BaCoCrF7 (C2/c)

The starting structure is that of BaCuInF7 (C2/c), with In replaced by Cr, and Cu replaced by Co.

VASP relaxed the atoms and the lattice in PBE+U, with PBE PAW potentials (F, Cr_pv, Co, Ba_sv_GW), a 520 eV cutoff, Gaussian smearing of 0.05 eV, U = 3.7 eV on Cr d, U = 3.32 eV on Co d and 4×4×4 k-points along the computed cell's own vectors. r2SCAN was run once at that geometry, with no U, from the same starting spins. Its potential for Cr has the 3p shell in the core. The spins are collinear and spin–orbit coupling is left out, so no moment has an orbital part. An atom's moment is the part within a sphere round it, so the atoms' moments needn't add up to the cell's. In a test, such moments on V to Ni lay typically 0.2 to 0.4 μB from measured ordered moments. In a test, a search of spin orders like the one below ended with antiparallel spins for three in four known antiferromagnets, and with parallel ones for seven in eight ferromagnets.

Computing times, on virtual CPUs of a shared Intel Xeon server
Method | k-points | Work | Runs | Total CPU time
PBE+U (VASP) | 4×4×4 | 1 cell of 20 atoms, relaxed | 10 | 27 h
r2SCAN (VASP) | 4×4×4 | 1 cell of 20 atoms, fixed geometry | 1 | 3.4 h
A total includes any relaxation, mostly from another method's geometry, and further runs for band edges, spin states, other properties or references, whose cells and meshes can differ.

The PBE+U formation energy is against the pure elements, each relaxed by the same method but with no U on Cr or Co. It includes the fitted corrections of Wang et al. (2021) that the Materials Project uses: −0.462 eV for each F, −1.999 eV for each Cr and −1.638 eV for each Co. In a test on known compounds, such values lay typically 0.05 eV per atom from measured enthalpies, and over 0.18 in one case of ten. It doesn't show whether the crystal is stable against other compounds.

Net spin moment of the 20-atom cell: PBE+U gives 0.00 μB, r2SCAN gives 0.00 μB
Formation energy: PBE+U gives −3.187 eV/atom
Volume: PBE+U gives 14.32 Å³ per atom

In PBE+U the state given has antiparallel spins that cancel, and a gap at the computed k-points. Its spins started with sizes of 4 μB on Cr and 4 μB on Co. The crystal was first relaxed from a start with parallel spins, and two other patterns of signs were then tried at that geometry. The lower lay 6 meV per atom of Co or Cr below the first state, so it was relaxed in its turn and is the one given. The first had parallel spins, with a net moment of 12.00 μB for this cell. So small a difference leaves the true order open. The relaxation kept the symmetry of the atoms and their starting spins. Any distortions of under 0.02 Å were then averaged out.

The crystal is monoclinic (C2/c). Its 20-atom cell in JSON:
{"lattice_angstrom": [[4.7534, -4.7846, 0.1072], [4.7534, 4.7846, 0.1072], [-4.3131, 0.0, 6.1995]], "species": ["F", "F", "F", "F", "F", "F", "F", "F", "F", "F", "F", "F", "F", "F", "Cr", "Cr", "Co", "Co", "Ba", "Ba"], "fractional": [[0.3145, 0.0576, 0.1669], [0.0576, 0.3145, 0.6669], [0.6855, 0.9424, 0.8331], [0.9424, 0.6855, 0.3331], [0.9222, 0.0778, 0.25], [0.0778, 0.9222, 0.75], [0.4971, 0.7106, 0.986], [0.5029, 0.2894, 0.014], [0.7106, 0.4971, 0.486], [0.7044, 0.995, 0.4687], [0.995, 0.7044, 0.9687], [0.005, 0.2956, 0.0313], [0.2894, 0.5029, 0.514], [0.2956, 0.005, 0.5313], [0.0, 0.0, 0.5], [0.0, 0.0, 0.0], [0.5, 0.0, 0.0], [0.0, 0.5, 0.5], [0.6291, 0.3709, 0.75], [0.3709, 0.6291, 0.25]]}

Spin moments in μB, in the same order of atoms:
PBE+U: 0.03 −0.03 0.03 −0.03 0.00 0.00 0.04 0.04 −0.04 0.01 −0.01 −0.01 −0.04 0.01 2.90 −2.90 2.78 −2.78 0.00 0.00
r2SCAN: 0.03 −0.03 0.03 −0.03 0.00 0.00 0.05 0.05 −0.05 0.02 −0.02 −0.02 −0.05 0.02 2.86 −2.86 2.74 −2.74 0.00 0.00